CdZnGaAl2 (I4mm)

This crystal was derived from MgZnGaAl2 (I4mm) by replacing Mg by Cd.

We optimised the atoms and lattice with plane-wave r2SCAN in our DFT code, keeping the symmetry. For comparison we relaxed it with PBEsol (our DFT code).

Computing times, on virtual CPUs of a shared Intel Xeon server
Method | k-points | One run
r2SCAN (our DFT code) | 9×9×9 | 83 s on 1 CPU
PBEsol (our DFT code) | 9×9×9 | 48 s on 1 CPU
SCAN (GPAW) | 9×9×9 | not given
r2SCAN-L (VASP) | 9×9×9 | not given
HSE06 (our DFT code) | 7×7×7 | 2.5 min on 2 CPUs
One run is the wall time to compute the 5-atom cell from scratch, at fixed geometry with those k-points, plus any analysis of its bands, orbitals and charges, which differs between methods.

The plasma energy is the unscreened one, from the bands' slopes on the Fermi surface, which was sampled on a fine grid of its own, and not on the k-mesh. It is not the plasmon's energy, which is shifted by transitions between bands. Among metals that have been measured, Drude fits to optical data mostly come within 10% of such values for simple and noble metals. They are up to about 40% lower for transition metals and their compounds, and lower still for strongly correlated ones. The mean over directions is a root mean square, and can be far from the value in any one direction: here the values in the basal plane and along c differ by a factor of up to 1.7. The product ρλ of resistivity and mean free path follows from the Fermi surface alone, which was sampled on a fine grid of its own, and not on the k-mesh. It assumes one mean free path λ for all electrons, and gives neither ρ nor λ by itself. The smaller it is, the less resistivity a thin film's or wire's surfaces add. As a guide to real films it is rough: among metals that have been measured, fits to resistivity against thickness match it for some, and are larger for most, at times tenfold. The mean over directions is a harmonic one, and can be far from the value in any one direction: here the values in the basal plane and along c differ by a factor of up to 2.9.

The crystal is tetragonal (I4mm). Its primitive cell in extended XYZ format, in Å:
5
Lattice="0 -4.0118 0 -4.0118 0 0 2.0059 -2.0059 -5.7436" pbc="T T T"
Cd 0 -4.012 -0.092
Al -2.006 -4.012 -2.733
Al 0 -2.006 -2.733
Zn -2.006 -2.006 -1.075
Ga 0 -4.012 -4.411

Method | Formation energy (eV/atom) | Volume per atom (Å³) | Drude plasma energy (mean over directions), in eV | Resistivity times mean free path, ρλ (mean over directions), in 10⁻¹⁶ Ω m²
r2SCAN | 0.076 | 18.49 | 7.11 | 12.7
PBEsol | 0.079 | 18.21 | 7.21 | 12.0

It has no band gap in r2SCAN. It has none in HSE06 either.

At 0 K, PBEsol finds an imaginary vibration in a supercell of 320 atoms, which may only come from too few k-points, though PBEsol in the program VASP finds no imaginary vibration at the zone centre. In r2SCAN it is unstable against its elements.